Relaxed structures: SrTiNi2Bi2

Biaxial strain was applied to SrTiNi2Bi2 in the (0001) plane. Positive strain is tensile. Indices refer to the conventional cell of the ordered crystal (R3m). The atoms and the rest of the lattice relaxed, so that the only stress is the imposed one.

SrTiNi2Bi2 (R3m), -1.6% biaxial strain in the (0001) plane, relaxed in PBEsol (VASP):
{"group": "R3m", "cell": {"a": 4.301, "c": 24.367}, "sites": [["Bi", "3a", 0, 0, 0.5073], ["Bi", "3a", 0, 0, 0.9852], ["Ni", "3a", 0, 0, 0.1514], ["Ni", "3a", 0, 0, 0.6131], ["Sr", "3a", 0, 0, 0.7464], ["Ti", "3a", 0, 0, 0.2466]]}

SrTiNi2Bi2 (R3m), -0.8% biaxial strain in the (0001) plane, relaxed in PBEsol (VASP):
{"group": "R3m", "cell": {"a": 4.336, "c": 24.134}, "sites": [["Bi", "3a", 0, 0, 0.5069], ["Bi", "3a", 0, 0, 0.9852], ["Ni", "3a", 0, 0, 0.1512], ["Ni", "3a", 0, 0, 0.6134], ["Sr", "3a", 0, 0, 0.7466], ["Ti", "3a", 0, 0, 0.2467]]}

SrTiNi2Bi2 (R3m), +0.8% biaxial strain in the (0001) plane, relaxed in PBEsol (VASP):
{"group": "R3m", "cell": {"a": 4.406, "c": 23.707}, "sites": [["Bi", "3a", 0, 0, 0.506], ["Bi", "3a", 0, 0, 0.9854], ["Ni", "3a", 0, 0, 0.1509], ["Ni", "3a", 0, 0, 0.614], ["Sr", "3a", 0, 0, 0.7468], ["Ti", "3a", 0, 0, 0.247]]}

SrTiNi2Bi2 (R3m), +1.6% biaxial strain in the (0001) plane, relaxed in PBEsol (VASP):
{"group": "R3m", "cell": {"a": 4.441, "c": 23.517}, "sites": [["Bi", "3a", 0, 0, 0.5056], ["Bi", "3a", 0, 0, 0.9854], ["Ni", "3a", 0, 0, 0.1507], ["Ni", "3a", 0, 0, 0.6142], ["Sr", "3a", 0, 0, 0.747], ["Ti", "3a", 0, 0, 0.2471]]}

SrTiNi2Bi2 (R3m), +1.6% biaxial strain in the (0001) plane, other dimensions held, relaxed in PBEsol (VASP):
{"group": "R3m", "cell": {"a": 4.441, "c": 23.91}, "sites": [["Bi", "3a", 0, 0, 0.5061], ["Bi", "3a", 0, 0, 0.9845], ["Ni", "3a", 0, 0, 0.152], ["Ni", "3a", 0, 0, 0.6136], ["Sr", "3a", 0, 0, 0.7468], ["Ti", "3a", 0, 0, 0.247]]}
